Monoclinic CTe3O from first principles

This crystal was modelled from CTe3S (Cm; itself made from As2Te3 by substitution) by replacing S by O.

rev-vdW-DF2: plane-wave DFT (VASP), gave the structure

Computing times, on virtual CPUs of a shared server
Method | k-points | One run
rev-vdW-DF2 (VASP) | 10×10×3 | 4.3 min on 16 CPUs
One run is the wall time to compute the 10-atom cell from scratch, at fixed geometry with those k-points, plus any analysis of its bands, orbitals and charges, which differs between methods.

An atom moved by 0.9 Å as the cell relaxed, so its bonds may not be those that it was built with. A machine-learned potential finds that this structure, once disturbed, distorts and gains at least 16 meV per atom. The density of states is a broadened average over interpolated bands, and can be 20% or more from the value at the Fermi level itself. The formation energy's elemental references include diamond-cubic C.

Method | Formation energy (eV/atom) | Volume per atom (Å³) | Density of states at E_F (states/eV per atom)
rev-vdW-DF2 | 0.424 | 22.24 | 0.31

It has no band gap in rev-vdW-DF2, and the states at the Fermi level are mainly Te p.

In rev-vdW-DF2 it is unstable against its elements.

The crystal is monoclinic (Cm). Its primitive cell in POSCAR format:
CTe3O
1.0
7.1572 -1.6743 -0.4724
7.1572 1.6743 -0.4724
-1.4139 0 9.3714
C O Te
2 2 6
Direct
0.6419 0.6419 0.4135
0.2401 0.2401 0.161
0.3087 0.3087 0.5163
0.7709 0.7709 0.7447
0.0121 0.0121 0.7867
0.0468 0.0468 0.3215
0.2119 0.2119 0.6371
0.7775 0.7775 0.3357
0.6257 0.6257 0.0206
0.3645 0.3645 0.0629